Relaxed structures: AlP

Films of AlP with (10-10) faces were cut to different thicknesses. Each has the bulk's composition, and bare surfaces. The in-plane lattice was held at the bulk's, and all atoms relaxed.

The (10-10) surface of AlP (P63mc), 10.0 Å film, relaxed in PBE (GPAW):
12
Lattice="3.8905 0 0 0 6.3862 0 0 0 20.7981" pbc="T T F"
P 1.945 3.935 6.265
Al 1.945 6.076 7.007
Al 0 3.334 7.489
P 0 0.883 7.594
P 0 4.058 9.799
Al 0 0.074 9.882
Al 1.945 3.267 10.916
P 1.945 0.865 10.999
P 1.945 4.076 13.204
Al 1.945 0.141 13.309
Al 0 2.883 13.791
P 0 0.742 14.533

The (10-10) surface of AlP (P63mc), 13.4 Å film, relaxed in PBE (GPAW):
16
Lattice="3.8905 0 0 0 6.3862 0 0 0 24.1402" pbc="T T F"
P 1.945 3.914 6.252
Al 1.945 6.057 6.985
Al 0 3.32 7.48
P 0 0.865 7.576
P 0 4.034 9.792
Al 0 0.043 9.856
Al 1.945 3.259 10.925
P 1.945 0.859 10.96
Al 1.945 0.066 13.215
P 1.945 4.052 13.18
P 0 0.841 14.348
Al 0 3.236 14.284
P 0 4.059 16.564
Al 0 0.127 16.66
Al 1.945 2.864 17.155
P 1.945 0.721 17.889

The (10-10) surface of AlP (P63mc), 16.7 Å film, relaxed in PBE (GPAW):
20
Lattice="3.8905 0 0 0 6.3862 0 0 0 27.4822" pbc="T T F"
P 1.945 3.903 6.239
Al 1.945 6.046 6.971
Al 0 3.31 7.469
P 0 0.855 7.561
Al 0 0.031 9.84
P 0 4.022 9.78
P 1.945 0.85 10.943
Al 1.945 3.252 10.917
Al 1.945 0.041 13.189
P 1.945 4.034 13.173
P 0 0.841 14.309
Al 0 3.234 14.293
P 0 4.043 16.539
Al 0 0.059 16.565
Al 1.945 3.224 17.642
P 1.945 0.829 17.702
P 1.945 4.048 19.921
Al 1.945 0.117 20.014
Al 0 2.853 20.511
P 0 0.71 21.243
